Relaxed structures: Ta2Nb3C2N3

In Ta2Nb3C2N3, one C atom in 8 (next to 6 Ta) was replaced by P or Se. All runs used one cell of 40 atoms, in which the atoms and the lattice relaxed.

Ta2Nb3C2N3 (P3m1), relaxed in HSE12s:
{"group": "P3m1", "cell": {"a": 2.97, "c": 14.217}, "sites": [["C", "1b", "1/3", "2/3", 0.3995], ["C", "1b", "1/3", "2/3", 0.8003], ["N", "1b", "1/3", "2/3", 0.0017], ["N", "1b", "1/3", "2/3", 0.198], ["N", "1b", "1/3", "2/3", 0.6003], ["Nb", "1c", "2/3", "1/3", 0.1005], ["Nb", "1c", "2/3", "1/3", 0.301], ["Nb", "1c", "2/3", "1/3", 0.4984], ["Ta", "1c", "2/3", "1/3", 0.701], ["Ta", "1c", "2/3", "1/3", 0.8992]]}

Ta2Nb3C2N3 (P3m1), relaxed in HSE06:
{"group": "P3m1", "cell": {"a": 2.975, "c": 14.25}, "sites": [["C", "1b", "1/3", "2/3", 0.3995], ["C", "1b", "1/3", "2/3", 0.8003], ["N", "1b", "1/3", "2/3", 0.0016], ["N", "1b", "1/3", "2/3", 0.198], ["N", "1b", "1/3", "2/3", 0.6004], ["Nb", "1c", "2/3", "1/3", 0.1005], ["Nb", "1c", "2/3", "1/3", 0.3011], ["Nb", "1c", "2/3", "1/3", 0.4984], ["Ta", "1c", "2/3", "1/3", 0.7011], ["Ta", "1c", "2/3", "1/3", 0.8991]]}

P substituting for C (next to 6 Ta) in Ta2Nb3C2N3 (P3m1), 1 in 8, relaxed in r2SCAN:
{"group": "P3m1", "cell": {"a": 6.013, "c": 14.459}, "sites": [["C", "1a", 0, 0, 0.6017], ["C", "3d", 0.5003, 0.0005, 0.1996], ["C", "3d", 0.5004, 0.0008, 0.6013], ["N", "1a", 0, 0, 0.4032], ["N", "1a", 0, 0, 0.8011], ["N", "1a", 0, 0, 0.9945], ["N", "3d", 0.5004, 0.0007, 0.8015], ["N", "3d", 0.5011, 0.0021, 0.996], ["N", "3d", 0.5013, 0.0027, 0.4016], ["Nb", "1c", "2/3", "1/3", 0.5027], ["Nb", "1c", "2/3", "1/3", 0.699], ["Nb", "1c", "2/3", "1/3", 0.8983], ["Nb", "3d", 0.1658, 0.3316, 0.5036], ["Nb", "3d", 0.166, 0.332, 0.8975], ["Nb", "3d", 0.1668, 0.3336, 0.699], ["P", "1a", 0, 0, 0.1998], ["Ta", "1c", "2/3", "1/3", 0.101], ["Ta", "1c", "2/3", "1/3", 0.2988], ["Ta", "3d", 0.1745, 0.349, 0.0955], ["Ta", "3d", 0.1747, 0.3493, 0.3044]]}

P substituting for C (next to 6 Ta) in Ta2Nb3C2N3 (P3m1), 1 in 8, relaxed in PBEsol:
{"group": "P3m1", "cell": {"a": 5.973, "c": 14.387}, "sites": [["C", "1a", 0, 0, 0.6018], ["C", "3d", 0.5001, 0.0002, 0.1996], ["C", "3d", 0.5003, 0.0007, 0.6015], ["N", "1a", 0, 0, 0.4031], ["N", "1a", 0, 0, 0.801], ["N", "1a", 0, 0, 0.9945], ["N", "3d", 0.5003, 0.0007, 0.8013], ["N", "3d", 0.5011, 0.0023, 0.9954], ["N", "3d", 0.5014, 0.0027, 0.4023], ["Nb", "1c", "2/3", "1/3", 0.5026], ["Nb", "1c", "2/3", "1/3", 0.6994], ["Nb", "1c", "2/3", "1/3", 0.8981], ["Nb", "3d", 0.1659, 0.3319, 0.5034], ["Nb", "3d", 0.1661, 0.3322, 0.8973], ["Nb", "3d", 0.1668, 0.3336, 0.6993], ["P", "1a", 0, 0, 0.1997], ["Ta", "1c", "2/3", "1/3", 0.1005], ["Ta", "1c", "2/3", "1/3", 0.2992], ["Ta", "3d", 0.1742, 0.3485, 0.095], ["Ta", "3d", 0.1743, 0.3486, 0.3048]]}

P substituting for C (next to 6 Ta) in Ta2Nb3C2N3 (P3m1), 1 in 8, relaxed in r2SCAN+SOC:
{"group": "P3m1", "cell": {"a": 6.012, "c": 14.455}, "sites": [["C", "1a", 0, 0, 0.6017], ["C", "3d", 0.5002, 0.0005, 0.1996], ["C", "3d", 0.5004, 0.0008, 0.6013], ["N", "1a", 0, 0, 0.4031], ["N", "1a", 0, 0, 0.8012], ["N", "1a", 0, 0, 0.9945], ["N", "3d", 0.5004, 0.0007, 0.8015], ["N", "3d", 0.501, 0.002, 0.9961], ["N", "3d", 0.5013, 0.0026, 0.4015], ["Nb", "1c", "2/3", "1/3", 0.5026], ["Nb", "1c", "2/3", "1/3", 0.699], ["Nb", "1c", "2/3", "1/3", 0.8984], ["Nb", "3d", 0.1658, 0.3315, 0.5035], ["Nb", "3d", 0.166, 0.332, 0.8975], ["Nb", "3d", 0.1668, 0.3337, 0.699], ["P", "1a", 0, 0, 0.1998], ["Ta", "1c", "2/3", "1/3", 0.101], ["Ta", "1c", "2/3", "1/3", 0.2987], ["Ta", "3d", 0.1745, 0.349, 0.0956], ["Ta", "3d", 0.1746, 0.3493, 0.3043]]}

P substituting for C (next to 6 Ta) in Ta2Nb3C2N3 (P3m1), 1 in 8, relaxed in HSE12s:
{"group": "P3m1", "cell": {"a": 5.975, "c": 14.353}, "sites": [["C", "1a", 0, 0, 0.6018], ["C", "3d", 0.5004, 0.0008, 0.1997], ["C", "3d", 0.5004, 0.0009, 0.6015], ["N", "1a", 0, 0, 0.404], ["N", "1a", 0, 0, 0.8008], ["N", "1a", 0, 0, 0.9937], ["N", "3d", 0.5004, 0.0008, 0.8011], ["N", "3d", 0.5011, 0.0022, 0.9952], ["N", "3d", 0.5014, 0.0029, 0.4025], ["Nb", "1c", "2/3", "1/3", 0.503], ["Nb", "1c", "2/3", "1/3", 0.699], ["Nb", "1c", "2/3", "1/3", 0.8979], ["Nb", "3d", 0.1657, 0.3314, 0.504], ["Nb", "3d", 0.166, 0.332, 0.8971], ["Nb", "3d", 0.1668, 0.3337, 0.699], ["P", "1a", 0, 0, 0.1998], ["Ta", "1c", "2/3", "1/3", 0.1006], ["Ta", "1c", "2/3", "1/3", 0.2991], ["Ta", "3d", 0.1746, 0.3491, 0.0951], ["Ta", "3d", 0.1748, 0.3496, 0.3048]]}

P substituting for C (next to 6 Ta) in Ta2Nb3C2N3 (P3m1), 1 in 8, relaxed in HSE06:
{"group": "P3m1", "cell": {"a": 5.985, "c": 14.387}, "sites": [["C", "1a", 0, 0, 0.6018], ["C", "3d", 0.5005, 0.0009, 0.6015], ["C", "3d", 0.5005, 0.001, 0.1998], ["N", "1a", 0, 0, 0.404], ["N", "1a", 0, 0, 0.8007], ["N", "1a", 0, 0, 0.9938], ["N", "3d", 0.5004, 0.0008, 0.801], ["N", "3d", 0.5012, 0.0024, 0.9952], ["N", "3d", 0.5015, 0.0029, 0.4025], ["Nb", "1c", "2/3", "1/3", 0.5031], ["Nb", "1c", "2/3", "1/3", 0.6989], ["Nb", "1c", "2/3", "1/3", 0.8979], ["Nb", "3d", 0.1657, 0.3314, 0.504], ["Nb", "3d", 0.166, 0.332, 0.8971], ["Nb", "3d", 0.1668, 0.3337, 0.6989], ["P", "1a", 0, 0, 0.1998], ["Ta", "1c", "2/3", "1/3", 0.1007], ["Ta", "1c", "2/3", "1/3", 0.2991], ["Ta", "3d", 0.1746, 0.3492, 0.0952], ["Ta", "3d", 0.1748, 0.3497, 0.3048]]}

Se substituting for C (next to 6 Ta) in Ta2Nb3C2N3 (P3m1), 1 in 8, relaxed in r2SCAN:
{"group": "P3m1", "cell": {"a": 6.02, "c": 14.525}, "sites": [["C", "1a", 0, 0, 0.6021], ["C", "3d", 0.0001, 0.5001, 0.1996], ["C", "3d", 0.5005, 0.0011, 0.6017], ["N", "1a", 0, 0, 0.404], ["N", "1a", 0, 0, 0.8007], ["N", "1a", 0, 0, 0.9936], ["N", "3d", 0.5005, 0.0011, 0.801], ["N", "3d", 0.5007, 0.0014, 0.9951], ["N", "3d", 0.5011, 0.0022, 0.4025], ["Nb", "1c", "2/3", "1/3", 0.5034], ["Nb", "1c", "2/3", "1/3", 0.6989], ["Nb", "1c", "2/3", "1/3", 0.8975], ["Nb", "3d", 0.1656, 0.3311, 0.5046], ["Nb", "3d", 0.1658, 0.3316, 0.8965], ["Nb", "3d", 0.1669, 0.3337, 0.699], ["Se", "1a", 0, 0, 0.1998], ["Ta", "1c", "2/3", "1/3", 0.101], ["Ta", "1c", "2/3", "1/3", 0.2989], ["Ta", "3d", 0.1772, 0.3543, 0.0929], ["Ta", "3d", 0.1772, 0.3545, 0.3071]]}

Se substituting for C (next to 6 Ta) in Ta2Nb3C2N3 (P3m1), 1 in 8, relaxed in PBEsol:
{"group": "P3m1", "cell": {"a": 5.98, "c": 14.448}, "sites": [["C", "1a", 0, 0, 0.6022], ["C", "3d", 0.0007, 0.5003, 0.1996], ["C", "3d", 0.5005, 0.0009, 0.6018], ["N", "1a", 0, 0, 0.4039], ["N", "1a", 0, 0, 0.8006], ["N", "1a", 0, 0, 0.9937], ["N", "3d", 0.5005, 0.001, 0.8009], ["N", "3d", 0.5009, 0.0019, 0.9945], ["N", "3d", 0.5012, 0.0025, 0.4032], ["Nb", "1c", "2/3", "1/3", 0.5033], ["Nb", "1c", "2/3", "1/3", 0.6993], ["Nb", "1c", "2/3", "1/3", 0.8973], ["Nb", "3d", 0.1658, 0.3315, 0.5044], ["Nb", "3d", 0.1659, 0.3318, 0.8963], ["Nb", "3d", 0.1668, 0.3337, 0.6993], ["Se", "1a", 0, 0, 0.1997], ["Ta", "1c", "2/3", "1/3", 0.1005], ["Ta", "1c", "2/3", "1/3", 0.2994], ["Ta", "3d", 0.1767, 0.3535, 0.0925], ["Ta", "3d", 0.1767, 0.3535, 0.3074]]}

Se substituting for C (next to 6 Ta) in Ta2Nb3C2N3 (P3m1), 1 in 8, relaxed in r2SCAN+SOC:
{"group": "P3m1", "cell": {"a": 6.019, "c": 14.519}, "sites": [["C", "1a", 0, 0, 0.6021], ["C", "3d", 0.0001, 0.5001, 0.1997], ["C", "3d", 0.5005, 0.0011, 0.6017], ["N", "1a", 0, 0, 0.4039], ["N", "1a", 0, 0, 0.8007], ["N", "1a", 0, 0, 0.9937], ["N", "3d", 0.5005, 0.0011, 0.8011], ["N", "3d", 0.5007, 0.0013, 0.9952], ["N", "3d", 0.5011, 0.0021, 0.4025], ["Nb", "1c", "2/3", "1/3", 0.5034], ["Nb", "1c", "2/3", "1/3", 0.6989], ["Nb", "1c", "2/3", "1/3", 0.8976], ["Nb", "3d", 0.1656, 0.3311, 0.5045], ["Nb", "3d", 0.1658, 0.3317, 0.8965], ["Nb", "3d", 0.1669, 0.3337, 0.699], ["Se", "1a", 0, 0, 0.1998], ["Ta", "1c", "2/3", "1/3", 0.1011], ["Ta", "1c", "2/3", "1/3", 0.2989], ["Ta", "3d", 0.1772, 0.3544, 0.093], ["Ta", "3d", 0.1772, 0.3545, 0.307]]}

Se substituting for C (next to 6 Ta) in Ta2Nb3C2N3 (P3m1), 1 in 8, relaxed in HSE12s:
{"group": "P3m1", "cell": {"a": 5.981, "c": 14.419}, "sites": [["C", "1a", 0, 0, 0.6023], ["C", "3d", 0.5002, 0.0003, 0.1998], ["C", "3d", 0.5006, 0.0012, 0.6019], ["N", "1a", 0, 0, 0.405], ["N", "1a", 0, 0, 0.8003], ["N", "1a", 0, 0, 0.9928], ["N", "3d", 0.5005, 0.0011, 0.8006], ["N", "3d", 0.5008, 0.0015, 0.9943], ["N", "3d", 0.5012, 0.0025, 0.4035], ["Nb", "1c", "2/3", "1/3", 0.5038], ["Nb", "1c", "2/3", "1/3", 0.6989], ["Nb", "1c", "2/3", "1/3", 0.8971], ["Nb", "3d", 0.1655, 0.331, 0.505], ["Nb", "3d", 0.1658, 0.3316, 0.8961], ["Nb", "3d", 0.1669, 0.3337, 0.6989], ["Se", "1a", 0, 0, 0.1999], ["Ta", "1c", "2/3", "1/3", 0.1007], ["Ta", "1c", "2/3", "1/3", 0.2992], ["Ta", "3d", 0.177, 0.3541, 0.0926], ["Ta", "3d", 0.1772, 0.3543, 0.3074]]}

Se substituting for C (next to 6 Ta) in Ta2Nb3C2N3 (P3m1), 1 in 8, relaxed in HSE06:
{"group": "P3m1", "cell": {"a": 5.992, "c": 14.452}, "sites": [["C", "1a", 0, 0, 0.6022], ["C", "3d", 0.5002, 0.0003, 0.1998], ["C", "3d", 0.5006, 0.0012, 0.6018], ["N", "1a", 0, 0, 0.4049], ["N", "1a", 0, 0, 0.8002], ["N", "1a", 0, 0, 0.9929], ["N", "3d", 0.5005, 0.001, 0.8005], ["N", "3d", 0.5008, 0.0016, 0.9944], ["N", "3d", 0.5013, 0.0025, 0.4034], ["Nb", "1c", "2/3", "1/3", 0.5038], ["Nb", "1c", "2/3", "1/3", 0.6988], ["Nb", "1c", "2/3", "1/3", 0.8971], ["Nb", "3d", 0.1655, 0.331, 0.505], ["Nb", "3d", 0.1658, 0.3316, 0.8961], ["Nb", "3d", 0.1669, 0.3338, 0.6989], ["Se", "1a", 0, 0, 0.1999], ["Ta", "1c", "2/3", "1/3", 0.1008], ["Ta", "1c", "2/3", "1/3", 0.2992], ["Ta", "3d", 0.1771, 0.3542, 0.0927], ["Ta", "3d", 0.1772, 0.3545, 0.3074]]}
